Relaxed structures: W3Mo2

Films of W3Mo2 with (010) faces were cut to different thicknesses. Each has the bulk's composition, and bare surfaces. Indices refer to the conventional cell of the ordered crystal (Fmmm). On the cubic axes of the simpler crystal in which Mo and W aren't told apart, (010) is of the type {110}. The in-plane lattice was held at the bulk's, and all atoms relaxed.

The (010) surface of W3Mo2 (Fmmm), 4.5 Å film, relaxed in PBEsol (Quantum ESPRESSO):
10
Lattice="11.2343 0 0 -0.4401 3.1136 0 0 0 15.2259" pbc="T T F"
W 0 0 6.544
Mo 4.375 0.618 6.639
W 8.859 1.252 6.583
W 1.935 1.861 6.583
Mo 6.42 2.495 6.639
W 2.155 0.305 8.643
Mo 6.64 0.938 8.587
Mo 4.155 2.175 8.587
W 8.639 2.809 8.643
W -0.22 1.557 8.682
